Relaxed structures: Mg3Zn2Te5

A uniaxial stress strained Mg3Zn2Te5 along [001]. Positive strain is tensile. The atoms and the rest of the lattice relaxed, so that the only stress is the imposed one.

Mg3Zn2Te5 (I-4m2), relaxed in LDA (CP2K):
{"group": "I-4m2", "cell": {"a": 4.412, "c": 31.516}, "sites": [["Mg", "2b", 0, 0, 0.5], ["Mg", "4e", 0, 0, 0.3026], ["Te", "2d", 0, 0.5, 0.75], ["Te", "4f", 0, 0.5, 0.1446], ["Te", "4f", 0, 0.5, 0.5529], ["Zn", "4e", 0, 0, 0.0987]]}

Mg3Zn2Te5 (I-4m2), +0.75% uniaxial strain along [001], relaxed in r2SCAN (our DFT code):
{"group": "I-4m2", "cell": {"a": 4.448, "c": 32.076}, "sites": [["Mg", "2b", 0, 0, 0.5], ["Mg", "4e", 0, 0, 0.3023], ["Te", "2d", 0, 0.5, 0.75], ["Te", "4f", 0, 0.5, 0.1453], ["Te", "4f", 0, 0.5, 0.5524], ["Zn", "4e", 0, 0, 0.0988]]}

Mg3Zn2Te5 (I-4m2), +0.75% uniaxial strain along [001], relaxed in PBEsol (our DFT code):
{"group": "I-4m2", "cell": {"a": 4.418, "c": 31.95}, "sites": [["Mg", "2b", 0, 0, 0.5], ["Mg", "4e", 0, 0, 0.3025], ["Te", "2d", 0, 0.5, 0.75], ["Te", "4f", 0, 0.5, 0.1448], ["Te", "4f", 0, 0.5, 0.5527], ["Zn", "4e", 0, 0, 0.0987]]}

Mg3Zn2Te5 (I-4m2), +0.75% uniaxial strain along [001], relaxed in mBEEF (VASP):
{"group": "I-4m2", "cell": {"a": 4.453, "c": 32.144}, "sites": [["Mg", "2b", 0, 0, 0.5], ["Mg", "4e", 0, 0, 0.3022], ["Te", "2d", 0, 0.5, 0.75], ["Te", "4f", 0, 0.5, 0.1456], ["Te", "4f", 0, 0.5, 0.5518], ["Zn", "4e", 0, 0, 0.0985]]}

Mg3Zn2Te5 (I-4m2), +0.75% uniaxial strain along [001], relaxed in LDA (CP2K):
{"group": "I-4m2", "cell": {"a": 4.4, "c": 31.75}, "sites": [["Mg", "2b", 0, 0, 0.5], ["Mg", "4e", 0, 0, 0.3026], ["Te", "2d", 0, 0.5, 0.75], ["Te", "4f", 0, 0.5, 0.1445], ["Te", "4f", 0, 0.5, 0.5529], ["Zn", "4e", 0, 0, 0.0987]]}

Mg3Zn2Te5 (I-4m2), +1.5% uniaxial strain along [001], relaxed in r2SCAN (our DFT code):
{"group": "I-4m2", "cell": {"a": 4.435, "c": 32.315}, "sites": [["Mg", "2b", 0, 0, 0.5], ["Mg", "4e", 0, 0, 0.3023], ["Te", "2d", 0, 0.5, 0.75], ["Te", "4f", 0, 0.5, 0.1453], ["Te", "4f", 0, 0.5, 0.5524], ["Zn", "4e", 0, 0, 0.0988]]}

Mg3Zn2Te5 (I-4m2), +1.5% uniaxial strain along [001], relaxed in PBEsol (our DFT code):
{"group": "I-4m2", "cell": {"a": 4.405, "c": 32.188}, "sites": [["Mg", "2a", 0, 0, 0], ["Mg", "4e", 0, 0, 0.1975], ["Te", "2c", 0, 0.5, 0.25], ["Te", "4f", 0, 0.5, 0.0527], ["Te", "4f", 0, 0.5, 0.6448], ["Zn", "4e", 0, 0, 0.4013]]}

Mg3Zn2Te5 (I-4m2), +1.5% uniaxial strain along [001], relaxed in mBEEF (VASP):
{"group": "I-4m2", "cell": {"a": 4.442, "c": 32.383}, "sites": [["Mg", "2b", 0, 0, 0.5], ["Mg", "4e", 0, 0, 0.3023], ["Te", "2d", 0, 0.5, 0.75], ["Te", "4f", 0, 0.5, 0.1453], ["Te", "4f", 0, 0.5, 0.5517], ["Zn", "4e", 0, 0, 0.0981]]}

Mg3Zn2Te5 (I-4m2), +1.5% uniaxial strain along [001], relaxed in LDA (CP2K):
{"group": "I-4m2", "cell": {"a": 4.387, "c": 31.987}, "sites": [["Mg", "2b", 0, 0, 0.5], ["Mg", "4e", 0, 0, 0.3026], ["Te", "2d", 0, 0.5, 0.75], ["Te", "4f", 0, 0.5, 0.1445], ["Te", "4f", 0, 0.5, 0.5529], ["Zn", "4e", 0, 0, 0.0987]]}

Mg3Zn2Te5 (I-4m2), +2.25% uniaxial strain along [001], relaxed in r2SCAN (our DFT code):
{"group": "I-4m2", "cell": {"a": 4.423, "c": 32.553}, "sites": [["Mg", "2b", 0, 0, 0.5], ["Mg", "4e", 0, 0, 0.3023], ["Te", "2d", 0, 0.5, 0.75], ["Te", "4f", 0, 0.5, 0.1453], ["Te", "4f", 0, 0.5, 0.5524], ["Zn", "4e", 0, 0, 0.0988]]}

Mg3Zn2Te5 (I-4m2), +2.25% uniaxial strain along [001], relaxed in PBEsol (our DFT code):
{"group": "I-4m2", "cell": {"a": 4.393, "c": 32.426}, "sites": [["Mg", "2b", 0, 0, 0.5], ["Mg", "4e", 0, 0, 0.3025], ["Te", "2d", 0, 0.5, 0.75], ["Te", "4f", 0, 0.5, 0.1448], ["Te", "4f", 0, 0.5, 0.5527], ["Zn", "4e", 0, 0, 0.0987]]}

Mg3Zn2Te5 (I-4m2), +2.25% uniaxial strain along [001], relaxed in mBEEF (VASP):
{"group": "I-4m2", "cell": {"a": 4.431, "c": 32.622}, "sites": [["Mg", "2b", 0, 0, 0.5], ["Mg", "4e", 0, 0, 0.3023], ["Te", "2d", 0, 0.5, 0.75], ["Te", "4f", 0, 0.5, 0.1453], ["Te", "4f", 0, 0.5, 0.5517], ["Zn", "4e", 0, 0, 0.0981]]}

Mg3Zn2Te5 (I-4m2), +2.25% uniaxial strain along [001], relaxed in LDA (CP2K):
{"group": "I-4m2", "cell": {"a": 4.375, "c": 32.223}, "sites": [["Mg", "2b", 0, 0, 0.5], ["Mg", "4e", 0, 0, 0.3025], ["Te", "2d", 0, 0.5, 0.75], ["Te", "4f", 0, 0.5, 0.1445], ["Te", "4f", 0, 0.5, 0.5529], ["Zn", "4e", 0, 0, 0.0987]]}

Mg3Zn2Te5 (I-4m2), +2.25% uniaxial strain along [001], other dimensions held, relaxed in r2SCAN (our DFT code):
{"group": "I-4m2", "cell": {"a": 4.461, "c": 32.553}, "sites": [["Mg", "2b", 0, 0, 0.5], ["Mg", "4e", 0, 0, 0.3023], ["Te", "2d", 0, 0.5, 0.75], ["Te", "4f", 0, 0.5, 0.1453], ["Te", "4f", 0, 0.5, 0.5524], ["Zn", "4e", 0, 0, 0.0988]]}

Mg3Zn2Te5 (I-4m2), +2.25% uniaxial strain along [001], other dimensions held, relaxed in PBEsol (our DFT code):
{"group": "I-4m2", "cell": {"a": 4.431, "c": 32.426}, "sites": [["Mg", "2a", 0, 0, 0], ["Mg", "4e", 0, 0, 0.1975], ["Te", "2c", 0, 0.5, 0.25], ["Te", "4f", 0, 0.5, 0.0527], ["Te", "4f", 0, 0.5, 0.6447], ["Zn", "4e", 0, 0, 0.4013]]}

Mg3Zn2Te5 (I-4m2), +2.25% uniaxial strain along [001], other dimensions held, relaxed in mBEEF (VASP):
{"group": "I-4m2", "cell": {"a": 4.469, "c": 32.622}, "sites": [["Mg", "2a", 0, 0, 0], ["Mg", "4e", 0, 0, 0.1977], ["Te", "2c", 0, 0.5, 0.25], ["Te", "4f", 0, 0.5, 0.0516], ["Te", "4f", 0, 0.5, 0.6454], ["Zn", "4e", 0, 0, 0.402]]}

Mg3Zn2Te5 (I-4m2), +2.25% uniaxial strain along [001], other dimensions held, relaxed in LDA (CP2K):
{"group": "I-4m2", "cell": {"a": 4.413, "c": 32.223}, "sites": [["Mg", "2b", 0, 0, 0.5], ["Mg", "4e", 0, 0, 0.3026], ["Te", "2d", 0, 0.5, 0.75], ["Te", "4f", 0, 0.5, 0.1445], ["Te", "4f", 0, 0.5, 0.553], ["Zn", "4e", 0, 0, 0.0987]]}
